P4SeS5 (P1)

P4SeS5 was modelled from As2S3 (P21/c) by replacing As by P, then replacing 16.7% of the S by Se in an ordered pattern.

Method
VASP relaxed the cell in HSE06+D3, with PBE PAW potentials (P, S, Se), a 370 eV cutoff, Gaussian smearing of 0.02 eV, 25% exact exchange screened at 0.2 1/Å, and energies, forces and stresses corrected to twice the k-points along each axis by r2SCAN's change. A copy was also relaxed with r2SCAN+D3(BJ) (VASP).

Computing times, on virtual CPUs of a shared Intel Xeon server
Method | k-points | One run
HSE06+D3 (VASP) | 3×2×1 | 7.4 min on 2 CPUs
r2SCAN+D3(BJ) (VASP) | 6×3×2 | 3 min on 6 CPUs
PBE0-1/3 (VASP) | 3×1×1 | 3.2 min on 1 CPU
One run is the wall time to compute the 20-atom cell from scratch, at fixed geometry with those k-points, plus any analysis of its bands, orbitals and charges, which differs between methods. Semilocal runs correct the energies, forces and stresses of HSE06+D3 (VASP) for a coarse k-mesh, and a single run's time leaves them out.

The formation energy's elemental references include orthorhombic P and the S8 molecule. HSE06+D3 (VASP): In tests on layered crystals, this functional mostly had a layer's own lattice within 1%, but put the layers 2 to 3% too far apart. The HSE06+D3 k-mesh is coarse, which can put its gap about 0.1 eV off.

Structure
The crystal is triclinic (P1). Its primitive cell in extended XYZ format, in Å:
20
Lattice="4.5303 0.0987 -0.0014 0.2229 10.1 0.012 -4.3905 -0.0805 10.7192" pbc="T T T"
Se 1.767 2.173 6.681
Se 2.932 6.369 1.009
S -1.262 7.893 4.053
S -3.51 7.24 9.383
S 3.844 2.869 1.32
S -1.572 6.348 7.023
S 1.894 3.815 3.642
S -0.263 1.284 9.089
S 0.606 8.848 1.653
S -0.317 1.392 4.315
S 0.646 8.774 6.396
S -2.568 3.61 9.754
P -2.412 8.139 7.804
P 2.734 2.008 2.906
P 0.524 3.11 8.339
P -0.085 7.031 2.512
P -0.138 6.969 5.605
P 0.492 3.196 5.09
P -1.7 1.836 10.533
P 2.016 8.281 0.189

Properties
Property | HSE06+D3 | r2SCAN+D3(BJ)
Band gap (eV) | 3.09 | 2.35
Formation energy (eV/atom) | n/a | −0.217
Volume per atom (Å³) | 24.51 | 23.02

In HSE06+D3 the conduction edge is mainly P p and S p. PBE0-1/3 typically makes a semiconductor's gap 1.1 eV too wide. The hybrid PBE0-1/3 in the program VASP disagrees on the band gap, giving 4.37 eV.

Stability
At 0 K, the machine-learned potential PET-OMat-S+D3(BJ) finds no imaginary vibration in a supercell of 80 atoms.